Crystal record: CrMoN2 (P-6m2)

CrMoN2 was built from TiMoN2 (P-6m2; itself made from NbN by substitution) by replacing Ti by Cr.

How was it computed?
PBEsol: plane-wave DFT (Quantum ESPRESSO), gave the structure
MACE-MPA-0: machine-learned potential, relaxed for itself
rSCAN: meta-GGA DFT (VASP), at the PBEsol geometry
LDA: plane-wave DFT (VASP), relaxed for itself

Computing times, on virtual CPUs of a shared server
Method | k-points | One run
PBEsol (Quantum ESPRESSO) | 16×16×8 | 2.6 min on 2 CPUs
LDA (VASP) | 16×16×8 | not given
rSCAN (VASP) | 16×16×8 | not given
MACE-MPA-0 | n/a | under 1 s on 1 CPU
One run is the wall time to compute the 4-atom cell from scratch, at fixed geometry with those k-points, plus any analysis of its bands, orbitals and charges, which differs between methods.

A machine-learned potential finds that this structure, once disturbed, distorts and gains at least 139 meV per atom. The Fermi velocity is from interpolated bands, which at times puts it 10 to 20% too low. The density of states is a broadened average over interpolated bands, and can be 20% or more from the value at the Fermi level itself. Bulk CrMoN2 was computed with parallel spins. At its relaxed geometry under PBEsol, the lower of two antiparallel starts ends about 40 meV per magnetic atom lower, so the moment, gap and stability given are not the ground state's.

What does the calculation predict?
Property | PBEsol | MACE-MPA-0 | rSCAN | LDA
Formation energy (eV/atom) | −0.453 | −0.261 | n/a | −0.647
Spin moment per atom (μB) | 0.27 | n/a | 0.38 | 0.21
Volume per atom (Å³) | 8.95 | 9.55 | n/a | 8.82
Bulk modulus (GPa) | n/a | 305 | n/a | n/a
Density of states at E_F (states/eV per atom) | 0.63 | n/a | 0.62 | 0.72
Mean Fermi velocity (10⁵ m/s) | 2.7 | n/a | 2.6 | 2.7

It has no band gap in PBEsol, and the states at the Fermi level are mainly Cr d and Mo d.

What is known of its stability?
At 0 K, MACE-MPA-0 finds it unstable, with imaginary vibration in a supercell of 32 atoms (down to 56i cm⁻¹).

Where are the atoms?
The crystal is hexagonal (P-6m2). Its primitive cell in POSCAR format:
CrMoN2
1.0
1.41 2.4421 0
-2.8199 0 0
0 0 5.1982
N Cr Mo
2 1 1
Direct
0 0 0.2592
0 0 0.7408
0.3333 0.6667 0.5
0.6667 0.3333 0